Relaxed structures: SrCuSb

Films of SrCuSb with (11-20) faces were cut to different thicknesses. Each has the bulk's composition, and bare surfaces. Indices refer to the conventional cell of the ordered crystal (P63/mmc). The in-plane lattice was held at the bulk's, and all atoms relaxed.

SrCuSb (P63/mmc), relaxed in PBEsol (Quantum ESPRESSO):
{"group": "P6_3/mmc", "cell": {"a": 4.463, "c": 8.709}, "sites": [["Cu", "2d", "1/3", "2/3", 0.75], ["Sb", "2c", "1/3", "2/3", 0.25], ["Sr", "2a", 0, 0, 0]]}

SrCuSb (P63/mmc), relaxed in WC (SIESTA):
{"group": "P6_3/mmc", "cell": {"a": 4.507, "c": 8.652}, "sites": [["Cu", "2d", "1/3", "2/3", 0.75], ["Sb", "2c", "1/3", "2/3", 0.25], ["Sr", "2a", 0, 0, 0]]}

The (11-20) surface of SrCuSb (P63/mmc), 4.5 Å film, relaxed in PBEsol (Quantum ESPRESSO):
12
Lattice="8.7105 0 0 0 7.7307 0 0 0 15.2364" pbc="T T F"
Sb 6.533 1.309 6.351
Sb 2.178 6.422 6.351
Sr 0 3.865 6.668
Sr 4.355 3.865 6.668
Cu 2.178 1.143 6.832
Cu 6.533 6.587 6.832
Cu 6.533 2.722 8.404
Cu 2.178 5.009 8.404
Sr 0 0 8.568
Sr 4.355 0 8.568
Sb 2.178 2.557 8.886
Sb 6.533 5.174 8.886

The (11-20) surface of SrCuSb (P63/mmc), 4.5 Å film, relaxed in WC (SIESTA):
12
Lattice="8.6527 0 0 0 7.8057 0 0 0 15.2364" pbc="T T F"
Sb 6.489 1.337 6.337
Sb 2.163 6.468 6.337
Sr 0 3.903 6.694
Sr 4.326 3.903 6.694
Cu 2.163 1.165 6.784
Cu 6.489 6.64 6.784
Sr 0 0 8.543
Sr 4.326 0 8.543
Cu 6.489 2.738 8.453
Cu 2.163 5.068 8.453
Sb 2.163 2.566 8.899
Sb 6.489 5.24 8.899

The (11-20) surface of SrCuSb (P63/mmc), 6.7 Å film, relaxed in PBEsol (Quantum ESPRESSO):
18
Lattice="8.7105 0 0 0 7.7307 0 0 0 17.4727" pbc="T T F"
Sb 6.533 1.436 6.349
Sb 2.178 6.295 6.349
Sr 0 3.865 6.557
Sr 4.355 3.865 6.557
Cu 2.178 0.988 6.873
Cu 6.533 6.743 6.873
Sr 0 0 8.736
Sr 4.355 0 8.736
Cu 6.533 2.419 8.736
Sb 2.178 2.713 8.736
Sb 6.533 5.017 8.736
Cu 2.178 5.312 8.736
Cu 2.178 0.988 10.6
Cu 6.533 6.743 10.6
Sr 0 3.865 10.916
Sr 4.355 3.865 10.916
Sb 6.533 1.436 11.124
Sb 2.178 6.295 11.124

The (11-20) surface of SrCuSb (P63/mmc), 6.7 Å film, relaxed in WC (SIESTA):
18
Lattice="8.6527 0 0 0 7.8057 0 0 0 17.4727" pbc="T T F"
Sb 6.489 1.461 6.316
Sb 2.163 6.345 6.316
Sr 0 3.903 6.565
Sr 4.326 3.903 6.565
Cu 2.163 0.998 6.837
Cu 6.489 6.808 6.837
Sr 0 0 8.736
Sr 4.326 0 8.736
Cu 6.489 2.441 8.736
Sb 2.163 2.732 8.736
Sb 6.489 5.074 8.736
Cu 2.163 5.365 8.736
Cu 2.163 0.998 10.636
Cu 6.489 6.808 10.636
Sr 0 3.903 10.908
Sr 4.326 3.903 10.908
Sb 6.489 1.461 11.157
Sb 2.163 6.345 11.157

The (11-20) surface of SrCuSb (P63/mmc), 8.9 Å film, relaxed in PBEsol (Quantum ESPRESSO):
24
Lattice="8.7105 0 0 0 7.7307 0 0 0 19.7091" pbc="T T F"
Sb 6.533 1.417 6.401
Sb 2.178 6.313 6.401
Sr 0 3.865 6.588
Sr 4.355 3.865 6.588
Cu 2.178 1.023 6.822
Cu 6.533 6.707 6.822
Sr 0 0 8.692
Sr 4.355 0 8.692
Cu 6.533 2.516 8.726
Sb 2.178 2.639 8.74
Sb 6.533 5.092 8.74
Cu 2.178 5.215 8.726
Sb 6.533 1.227 10.969
Cu 2.178 1.349 10.983
Sr 0 3.865 11.017
Sr 4.355 3.865 11.017
Cu 6.533 6.381 10.983
Sb 2.178 6.504 10.969
Cu 6.533 2.842 12.887
Cu 2.178 4.889 12.887
Sr 0 0 13.121
Sr 4.355 0 13.121
Sb 2.178 2.448 13.308
Sb 6.533 5.283 13.308

The (11-20) surface of SrCuSb (P63/mmc), 8.9 Å film, relaxed in WC (SIESTA):
24
Lattice="8.6527 0 0 0 7.8057 0 0 0 19.7091" pbc="T T F"
Sb 6.489 1.436 6.364
Sb 2.163 6.37 6.364
Sr 0 3.903 6.591
Sr 4.326 3.903 6.591
Cu 2.163 1.047 6.772
Cu 6.489 6.759 6.772
Sr 0 0 8.675
Sr 4.326 0 8.675
Cu 6.489 2.545 8.718
Sb 2.163 2.659 8.735
Sb 6.489 5.147 8.735
Cu 2.163 5.261 8.718
Sb 6.489 1.244 10.974
Cu 2.163 1.358 10.991
Sr 0 3.903 11.034
Sr 4.326 3.903 11.034
Cu 6.489 6.448 10.991
Sb 2.163 6.562 10.974
Cu 6.489 2.856 12.937
Cu 2.163 4.95 12.937
Sr 0 0 13.118
Sr 4.326 0 13.118
Sb 2.163 2.467 13.345
Sb 6.489 5.338 13.345
